Co2Zn2SnGe (Cm)

This crystal was derived from CoZnSn (Amm2) by making a 2 + 2 superlattice of Sn and Ge (100) planes (on the ordered crystal's own axes).

How was it computed?
The geometry is from r2SCAN (VASP, 500 eV cutoff) under symmetry constraints. Values from PBEsol (VASP) and the machine-learned potential MACE-MPA-0 follow a separate relaxation.

Computing times, on virtual CPUs of a shared Intel Xeon server
Method | k-points | One run
r2SCAN (VASP) | 7×7×4 | not given
r2SCAN (GPAW) | 7×7×4 | 13 min on 8 CPUs
PBEsol (VASP) | 7×7×4 | not given
rMS-RPBEl (VASP) | 7×7×4 | not given
MACE-MPA-0 | n/a | under 1 s on 1 CPU
One run is the wall time to compute the 12-atom cell from scratch, at fixed geometry with those k-points, plus any analysis of its bands, orbitals and charges, which differs between methods.

The properties listed below are for a state with no moment on Co. The density of states is a broadened average over interpolated bands, and can be 20% or more from the value at the Fermi level itself.

Where are the atoms?
The crystal is monoclinic (Cm). Its primitive cell in fractional coordinates:
a, b, c = 4.971, 4.971, 8.314 Å; α, β, γ = 90.11°, 89.89°, 114.56°
Co 0.2589 0.2477 0.0105
Co 0.2547 0.2577 0.4891
Co 0.7523 0.7411 0.0105
Co 0.7423 0.7453 0.4891
Zn 0.7611 0.2389 0.0089
Zn 0.7563 0.2437 0.4858
Zn 0.9792 0.0208 0.2495
Zn 0.9694 0.0306 0.7505
Ge 0.2471 0.7529 0.0046
Ge 0.5152 0.4848 0.2488
Sn 0.2431 0.7569 0.5013
Sn 0.5287 0.4713 0.7512

What does the calculation predict?
Property | Method and value
Formation energy (eV/atom) | r2SCAN gives 0.026, PBEsol gives −0.103, MACE-MPA-0 gives −0.087
Volume per atom (Å³) | r2SCAN gives 15.57, PBEsol gives 15.19, MACE-MPA-0 gives 15.91
Bulk modulus (GPa) | MACE-MPA-0 gives 100
Density of states within 0.4 eV of E_F (states/eV per atom) | r2SCAN gives 0.57, PBEsol gives 0.60

It has no band gap in r2SCAN, and the states at the Fermi level are mainly Co d.

What is known of its stability?
At 0 K, MACE-MPA-0 finds it unstable, with imaginary vibration in a supercell of 48 atoms (down to 46i cm⁻¹). In r2SCAN it is unstable against its elements.